Relaxed structures: SnGe2SiO8

In SnGe2SiO8, every Ge atom was replaced by Hf or Pb. Each began in the structure of SnGe2SiO8, and the atoms and the lattice relaxed within its symmetry.

SnHf2SiO8 (C2/m), relaxed in r2SCAN (VASP):
{"group": "C2/m", "cell": {"a": 9.203, "b": 6.159, "c": 4.703, "beta": 90.22}, "sites": [["Hf", "4e", 0.25, 0.25, 0], ["O", "4i", 0.1393, 0.5, 0.8266], ["O", "4i", 0.147, 0, 0.7778], ["O", "8j", 0.0943, 0.2188, 0.3195], ["Si", "2c", 0, 0, 0.5], ["Sn", "2d", 0, 0.5, 0.5]]}

SnHf2SiO8 (C2/m), relaxed in PBEsol (VASP):
{"group": "C2/m", "cell": {"a": 9.205, "b": 6.156, "c": 4.709, "beta": 90.17}, "sites": [["Hf", "4e", 0.25, 0.25, 0], ["O", "4i", 0.139, 0.5, 0.8278], ["O", "4i", 0.1473, 0, 0.7791], ["O", "8j", 0.0948, 0.2185, 0.3195], ["Si", "2c", 0, 0, 0.5], ["Sn", "2d", 0, 0.5, 0.5]]}

SnHf2SiO8 (C2/m), relaxed in LDA (GPAW):
{"group": "C2/m", "cell": {"a": 9.144, "b": 6.115, "c": 4.677, "beta": 90.24}, "sites": [["Hf", "4e", 0.25, 0.25, 0], ["O", "4i", 0.1381, 0.5, 0.826], ["O", "4i", 0.1461, 0, 0.779], ["O", "8j", 0.095, 0.2201, 0.3205], ["Si", "2c", 0, 0, 0.5], ["Sn", "2d", 0, 0.5, 0.5]]}

SnPb2SiO8 (C2/m), relaxed in LDA (GPAW):
{"group": "C2/m", "cell": {"a": 9.229, "b": 6.276, "c": 4.763, "beta": 90.46}, "sites": [["O", "4i", 0.1298, 0.5, 0.8314], ["O", "4i", 0.1442, 0, 0.768], ["O", "8j", 0.0917, 0.2214, 0.3299], ["Pb", "4e", 0.25, 0.25, 0], ["Si", "2c", 0, 0, 0.5], ["Sn", "2d", 0, 0.5, 0.5]]}

SnPb2SiO8 (C2/m), held on the lattice of SnGe2SiO8, relaxed in r2SCAN (VASP):
{"group": "C2/m", "cell": {"a": 8.78, "b": 5.852, "c": 4.47, "beta": 91.05}, "sites": [["O", "4i", 0.111, 0, 0.1821], ["O", "4i", 0.1118, 0.5, 0.136], ["O", "8j", 0.1154, 0.2206, 0.6276], ["Pb", "4e", 0.25, 0.25, 0], ["Si", "2c", 0, 0, 0.5], ["Sn", "2d", 0, 0.5, 0.5]]}

SnPb2SiO8 (C2/m), held on the lattice of SnGe2SiO8, relaxed in PBEsol (VASP):
{"group": "C2/m", "cell": {"a": 8.794, "b": 5.87, "c": 4.483, "beta": 90.98}, "sites": [["O", "4i", 0.1101, 0, 0.1795], ["O", "4i", 0.1109, 0.5, 0.1338], ["O", "8j", 0.1163, 0.2207, 0.6253], ["Pb", "4e", 0.25, 0.25, 0], ["Si", "2c", 0, 0, 0.5], ["Sn", "2d", 0, 0.5, 0.5]]}

SnPb2SiO8 (C2/m), held on the lattice of SnGe2SiO8, relaxed in LDA (GPAW):
{"group": "C2/m", "cell": {"a": 8.719, "b": 5.83, "c": 4.445, "beta": 90.91}, "sites": [["O", "4i", 0.1107, 0, 0.1784], ["O", "4i", 0.1115, 0.5, 0.1353], ["O", "8j", 0.1165, 0.2223, 0.6259], ["Pb", "4e", 0.25, 0.25, 0], ["Si", "2c", 0, 0, 0.5], ["Sn", "2d", 0, 0.5, 0.5]]}
